Relaxed structures: Sc3In3AlN7

One point defect at a time was put into Sc3In3AlN7: N vacancy (site 3 of 7); Al-on-Sc antisite (site 3 of 3); Sc-on-In antisite (site 2 of 3). The perfect cell has 42 atoms. Its lattice was held, and the atoms relaxed.

Sc3In3AlN7 (R3m), relaxed in r2SCAN+SOC:
{"group": "R3m", "cell": {"a": 3.197, "c": 54.456}, "sites": [["Al", "3a", 0, 0, 0.0001], ["In", "3a", 0, 0, 0.2873], ["In", "3a", 0, 0, 0.7129], ["In", "3a", 0, 0, 0.8572], ["N", "3a", 0, 0, 0.0715], ["N", "3a", 0, 0, 0.2159], ["N", "3a", 0, 0, 0.3536], ["N", "3a", 0, 0, 0.4987], ["N", "3a", 0, 0, 0.6466], ["N", "3a", 0, 0, 0.7851], ["N", "3a", 0, 0, 0.9287], ["Sc", "3a", 0, 0, 0.1423], ["Sc", "3a", 0, 0, 0.4278], ["Sc", "3a", 0, 0, 0.5723]]}

A neutral N vacancy (site 3 of 7) in Sc3In3AlN7 (R3m), 42-atom cell, relaxed in r2SCAN:
41
Lattice="0 -5.5378 0 -4.7959 2.7689 0 1.5986 -0.923 -18.1538" pbc="T T T"
N -3.197 -1.846 -17.057
N 0 -1.846 -17.057
N -1.599 0.923 -17.059
In -1.598 -2.768 -15.647
In -3.198 -0.001 -15.647
In 0 0 -15.647
N -0.001 -3.692 -14.276
N -1.599 -0.922 -14.276
N -3.197 1.846 -14.276
Sc -3.198 -1.847 -13.02
Sc 0.001 -1.845 -13.02
Sc -1.6 0.924 -13.02
N -1.6 -2.769 -11.764
N -3.198 0.001 -11.764
N 0 0 -11.764
In -0.001 -3.691 -10.401
In -1.6 -0.922 -10.401
In -3.198 1.846 -10.374
N -3.198 -1.854 -9.013
N 0.007 -1.841 -9.013
N -1.608 0.928 -9.013
Sc -1.524 -2.727 -7.78
Sc -3.196 -0.085 -7.78
Sc -0.072 0.042 -7.78
N 0 -3.692 -6.449
N -1.598 -0.922 -6.449
Sc -0.074 -1.888 -5.117
Sc -3.198 -1.761 -5.117
Sc -1.526 0.881 -5.117
N -1.605 -2.774 -3.883
N -3.196 0.008 -3.883
N 0.009 -0.005 -3.883
In 0.001 -3.692 -2.495
In -1.598 -0.923 -2.495
In -3.196 1.845 -2.524
N -3.196 -1.846 -1.097
N 0.001 -1.847 -1.097
N -1.597 0.922 -1.097
Al -1.601 -2.771 0.001
Al -3.197 0.003 0.001
Al -4.793 2.767 0.002

A neutral N vacancy (site 3 of 7) in Sc3In3AlN7 (R3m), 42-atom cell, relaxed in PBEsol:
41
Lattice="0 -5.5223 0 -4.7825 2.7612 0 1.5942 -0.9204 -18.0648" pbc="T T T"
N -3.189 -1.841 -16.974
N 0 -1.841 -16.974
N -1.594 0.921 -16.975
In -1.594 -2.76 -15.561
In -3.189 0 -15.561
In 0 0 -15.561
N 0 -3.682 -14.189
N -1.594 -0.92 -14.189
N -3.188 1.841 -14.189
Sc -3.188 -1.842 -12.949
Sc 0.001 -1.84 -12.949
Sc -1.596 0.921 -12.95
N -1.595 -2.761 -11.709
N -3.189 0.001 -11.709
N 0 0 -11.709
In 0 -3.681 -10.347
In -1.595 -0.92 -10.347
In -3.189 1.841 -10.32
N -3.189 -1.851 -8.955
N 0.008 -1.835 -8.955
N -1.604 0.926 -8.954
Sc -1.518 -2.717 -7.743
Sc -3.188 -0.088 -7.743
Sc -0.076 0.044 -7.743
N 0 -3.682 -6.422
N -1.594 -0.92 -6.422
Sc -0.076 -1.884 -5.1
Sc -3.189 -1.753 -5.1
Sc -1.519 0.877 -5.1
N -1.602 -2.766 -3.886
N -3.188 0.01 -3.886
N 0.009 -0.005 -3.887
In 0.001 -3.682 -2.495
In -1.594 -0.921 -2.495
In -3.188 1.84 -2.522
N -3.188 -1.841 -1.093
N 0 -1.841 -1.093
N -1.593 0.92 -1.093
Al -1.596 -2.763 0.001
Al -3.188 0.002 0.001
Al -4.78 2.76 0.001

A neutral N vacancy (site 3 of 7) in Sc3In3AlN7 (R3m), 42-atom cell, relaxed in r2SCAN+SOC:
41
Lattice="0 -5.5374 0 -4.7955 2.7687 0 1.5985 -0.9229 -18.152" pbc="T T T"
N -3.197 -1.846 -17.055
N 0 -1.846 -17.055
N -1.599 0.923 -17.057
In -1.598 -2.768 -15.646
In -3.198 -0.001 -15.646
In 0 0 -15.646
N -0.001 -3.692 -14.275
N -1.599 -0.922 -14.275
N -3.197 1.846 -14.275
Sc -3.197 -1.847 -13.019
Sc 0.001 -1.845 -13.019
Sc -1.6 0.924 -13.019
N -1.6 -2.769 -11.763
N -3.198 0.001 -11.763
N 0 0 -11.763
In -0.001 -3.691 -10.4
In -1.599 -0.923 -10.4
In -3.198 1.846 -10.373
N -3.198 -1.854 -9.013
N 0.007 -1.841 -9.013
N -1.607 0.928 -9.012
Sc -1.525 -2.727 -7.78
Sc -3.197 -0.085 -7.78
Sc -0.073 0.042 -7.78
N 0 -3.692 -6.448
N -1.598 -0.923 -6.448
Sc -0.074 -1.888 -5.116
Sc -3.198 -1.761 -5.116
Sc -1.526 0.881 -5.116
N -1.605 -2.774 -3.882
N -3.196 0.008 -3.882
N 0.008 -0.005 -3.883
In 0.001 -3.692 -2.495
In -1.598 -0.923 -2.495
In -3.196 1.845 -2.524
N -3.196 -1.846 -1.097
N 0 -1.846 -1.097
N -1.597 0.922 -1.097
Al -1.601 -2.771 0.001
Al -3.197 0.003 0.001
Al -4.792 2.767 0.002

A neutral Al-on-Sc antisite (site 3 of 3) in Sc3In3AlN7 (R3m), 42-atom cell, relaxed in r2SCAN:
42
Lattice="0 -5.5378 0 -4.7959 2.7689 0 1.5986 -0.923 -18.1538" pbc="T T T"
Al 0 -3.683 -18.143
Al -1.591 -0.927 -18.143
Al 1.591 -0.927 -18.143
N 0 -1.846 -17.062
N -3.197 -1.846 -17.026
N -1.598 0.923 -17.026
In -1.591 -2.764 -15.62
In -3.205 0.005 -15.62
In 0 -0.009 -15.62
N 0 -3.61 -14.223
N -1.528 -0.964 -14.223
N -3.268 1.805 -14.223
Sc -3.197 -1.846 -13.014
Al 0 -1.846 -13.015
Sc -1.599 0.923 -13.014
N -1.526 -2.727 -11.806
N 0 -0.084 -11.806
N -3.269 0.042 -11.806
In 0 -3.682 -10.407
In -1.59 -0.928 -10.407
In -3.206 1.841 -10.407
N -3.197 -1.846 -9.039
N 0 -1.846 -9.001
N -1.599 0.923 -9.039
Sc -1.596 -2.767 -7.766
Sc -3.2 0.002 -7.766
Sc 0 -0.003 -7.766
N -3.196 -3.691 -6.459
N 0 -3.693 -6.459
N -1.6 -0.922 -6.459
Sc -3.197 -1.846 -5.154
Sc 0 -1.846 -5.151
Sc -1.599 0.923 -5.154
N -1.598 -2.768 -3.892
N -3.197 0 -3.892
N 0 -0.001 -3.892
In 0 -3.692 -2.512
In -1.599 -0.923 -2.514
In -3.197 1.846 -2.512
N -1.599 -4.61 -1.093
N -3.201 -1.848 -1.093
N 0.003 -1.848 -1.093

A neutral Al-on-Sc antisite (site 3 of 3) in Sc3In3AlN7 (R3m), 42-atom cell, relaxed in PBEsol:
42
Lattice="0 -5.5223 0 -4.7825 2.7612 0 1.5942 -0.9204 -18.0648" pbc="T T T"
Al 0 -3.675 -18.057
Al -1.588 -0.924 -18.057
Al 1.588 -0.924 -18.057
N 0 -1.841 -16.98
N -3.188 -1.841 -16.946
N -1.594 0.92 -16.946
In -1.587 -2.757 -15.537
In -3.196 0.004 -15.537
In 0 -0.009 -15.537
N 0 -3.602 -14.14
N -1.526 -0.96 -14.14
N -3.257 1.801 -14.14
Sc -3.188 -1.841 -12.942
Al 0 -1.841 -12.945
Sc -1.594 0.92 -12.942
N -1.524 -2.721 -11.748
N 0 -0.081 -11.748
N -3.258 0.04 -11.747
In 0 -3.672 -10.348
In -1.586 -0.925 -10.348
In -3.196 1.836 -10.348
N -3.188 -1.841 -8.98
N -1.594 0.92 -8.98
N 0 -1.841 -8.943
Sc -1.591 -2.76 -7.726
Sc -3.191 0.001 -7.726
Sc 0 -0.003 -7.726
N -3.188 -3.681 -6.43
N 0 -3.682 -6.43
N -1.595 -0.92 -6.43
Sc -3.188 -1.841 -5.137
Sc 0 -1.841 -5.133
Sc -1.594 0.92 -5.137
N -1.594 -2.76 -3.892
N -3.188 0 -3.892
N 0 -0.001 -3.892
In 0 -3.682 -2.513
In -1.594 -0.92 -2.514
In -3.188 1.841 -2.513
N -1.595 -4.597 -1.091
N -3.193 -1.843 -1.091
N 0.004 -1.843 -1.091

A neutral Al-on-Sc antisite (site 3 of 3) in Sc3In3AlN7 (R3m), 42-atom cell, relaxed in r2SCAN+SOC:
42
Lattice="0 -5.5374 0 -4.7955 2.7687 0 1.5985 -0.9229 -18.152" pbc="T T T"
Al 0 -3.683 -18.141
Al -1.591 -0.927 -18.141
Al 1.591 -0.927 -18.141
N 0 -1.846 -17.06
N -3.197 -1.846 -17.024
N -1.598 0.923 -17.024
In -1.59 -2.764 -15.619
In -3.205 0.005 -15.618
In 0 -0.009 -15.619
N 0 -3.609 -14.221
N -1.528 -0.964 -14.222
N -3.268 1.805 -14.221
Sc -3.197 -1.846 -13.012
Al 0 -1.846 -13.014
Sc -1.599 0.923 -13.012
N -1.526 -2.727 -11.805
N 0 -0.084 -11.805
N -3.269 0.042 -11.805
In 0 -3.682 -10.406
In -1.59 -0.928 -10.406
In -3.206 1.841 -10.406
N -3.197 -1.846 -9.038
N 0 -1.846 -9
N -1.599 0.923 -9.038
Sc -1.596 -2.767 -7.766
Sc -3.2 0.002 -7.766
Sc 0 -0.003 -7.766
N -3.196 -3.691 -6.459
N 0 -3.693 -6.459
N -1.599 -0.922 -6.459
Sc -3.197 -1.846 -5.154
Sc 0 -1.846 -5.15
Sc -1.598 0.923 -5.154
N -1.598 -2.768 -3.892
N -3.197 0 -3.892
N 0 -0.001 -3.892
In 0 -3.692 -2.511
In -1.599 -0.923 -2.514
In -3.197 1.846 -2.511
N -1.599 -4.61 -1.093
N -3.201 -1.848 -1.093
N 0.003 -1.848 -1.093

A neutral Sc-on-In antisite (site 2 of 3) in Sc3In3AlN7 (R3m), 42-atom cell, relaxed in r2SCAN:
42
Lattice="0 -5.5378 0 -4.7959 2.7689 0 1.5986 -0.923 -18.1538" pbc="T T T"
N -3.197 -1.844 -17.059
N -0.002 -1.847 -17.059
N -1.597 0.922 -17.059
In -1.599 -2.769 -15.646
In -3.197 0 -15.646
In 0 0 -15.646
N 0 -3.692 -14.265
N -1.599 -0.923 -14.265
N -3.197 1.846 -14.28
Sc -3.197 -1.849 -13.011
Sc 0.003 -1.844 -13.011
Sc -1.602 0.925 -13.011
N -1.638 -2.792 -11.742
N -3.197 0.045 -11.742
N 0.039 -0.023 -11.742
In 0 -3.692 -10.379
In -1.599 -0.923 -10.379
Sc -3.197 1.846 -10.379
N -3.197 -1.891 -9.017
N 0.039 -1.823 -9.017
N -1.638 0.946 -9.017
Sc -1.6 -2.77 -7.752
Sc -3.197 0.002 -7.752
Sc 0.002 -0.001 -7.752
N 0 -3.692 -6.456
N -1.599 -0.923 -6.456
N -3.197 1.846 -6.441
Sc -3.197 -1.847 -5.15
Sc 0.001 -1.845 -5.15
Sc -1.6 0.924 -5.15
N -1.598 -2.769 -3.893
N -3.197 -0.001 -3.893
N -0.001 0 -3.894
In 0 -3.692 -2.519
In -1.599 -0.923 -2.519
In -3.197 1.846 -2.519
N -3.198 -1.846 -1.105
N 0 -1.845 -1.105
N -1.598 0.923 -1.105
Al -1.599 -2.769 -0.005
Al -3.197 0 -0.005
Al 0 0 -0.007

A neutral Sc-on-In antisite (site 2 of 3) in Sc3In3AlN7 (R3m), 42-atom cell, relaxed in PBEsol:
42
Lattice="0 -5.5223 0 -4.7825 2.7612 0 1.5942 -0.9204 -18.0648" pbc="T T T"
N -3.188 -1.839 -16.975
N -0.002 -1.842 -16.975
N -1.592 0.919 -16.975
In -1.594 -2.761 -15.559
In -3.188 0 -15.559
In 0 0 -15.559
N 0 -3.681 -14.177
N -1.594 -0.92 -14.177
N -3.189 1.841 -14.193
Sc -3.188 -1.844 -12.94
Sc 0.003 -1.839 -12.94
Sc -1.597 0.922 -12.94
N -1.639 -2.787 -11.685
N 0.045 -0.026 -11.685
N -3.188 0.052 -11.685
In 0 -3.682 -10.324
In -1.594 -0.92 -10.324
Sc -3.188 1.841 -10.324
N -3.188 -1.893 -8.964
N 0.045 -1.815 -8.964
N -1.639 0.946 -8.964
Sc -1.595 -2.762 -7.715
Sc -3.188 0.002 -7.715
Sc 0.002 -0.001 -7.715
N 0 -3.681 -6.429
N -1.594 -0.92 -6.429
N -3.188 1.841 -6.413
Sc -3.188 -1.843 -5.133
Sc 0.002 -1.84 -5.133
Sc -1.595 0.921 -5.133
N -1.593 -2.761 -3.894
N -3.188 -0.001 -3.894
N -0.001 0 -3.894
In 0 -3.682 -2.519
In -1.594 -0.92 -2.519
In -3.188 1.841 -2.52
N -3.19 -1.841 -1.102
N 0 -1.839 -1.102
N -1.594 0.92 -1.102
Al -1.594 -2.761 -0.006
Al -3.188 0 -0.006
Al 0 0 -0.007

A neutral Sc-on-In antisite (site 2 of 3) in Sc3In3AlN7 (R3m), 42-atom cell, relaxed in r2SCAN+SOC:
42
Lattice="0 -5.5374 0 -4.7955 2.7687 0 1.5985 -0.9229 -18.152" pbc="T T T"
N -3.197 -1.844 -17.057
N -0.002 -1.847 -17.057
N -1.597 0.922 -17.057
In -1.598 -2.769 -15.644
In -3.197 0 -15.644
In 0 0 -15.644
N 0 -3.692 -14.264
N -1.599 -0.923 -14.264
N -3.197 1.846 -14.279
Sc -3.197 -1.849 -13.01
Sc 0.003 -1.844 -13.01
Sc -1.602 0.925 -13.01
N -1.638 -2.791 -11.741
N -3.197 0.045 -11.741
N 0.039 -0.023 -11.741
In 0 -3.692 -10.378
In -1.598 -0.923 -10.378
Sc -3.197 1.846 -10.378
N -3.197 -1.891 -9.016
N 0.039 -1.823 -9.016
N -1.638 0.946 -9.016
Sc -1.6 -2.77 -7.752
Sc -3.197 0.002 -7.752
Sc 0.002 -0.001 -7.752
N 0 -3.692 -6.455
N -1.599 -0.923 -6.455
N -3.197 1.846 -6.441
Sc -3.197 -1.847 -5.149
Sc 0.001 -1.845 -5.149
Sc -1.599 0.923 -5.149
N -1.598 -2.768 -3.893
N -3.197 -0.001 -3.893
N -0.001 0 -3.894
In 0 -3.692 -2.519
In -1.599 -0.923 -2.519
In -3.197 1.846 -2.519
N -3.198 -1.846 -1.105
N 0 -1.845 -1.105
N -1.598 0.923 -1.105
Al -1.599 -2.769 -0.005
Al -3.197 0 -0.005
Al 0 0 -0.007
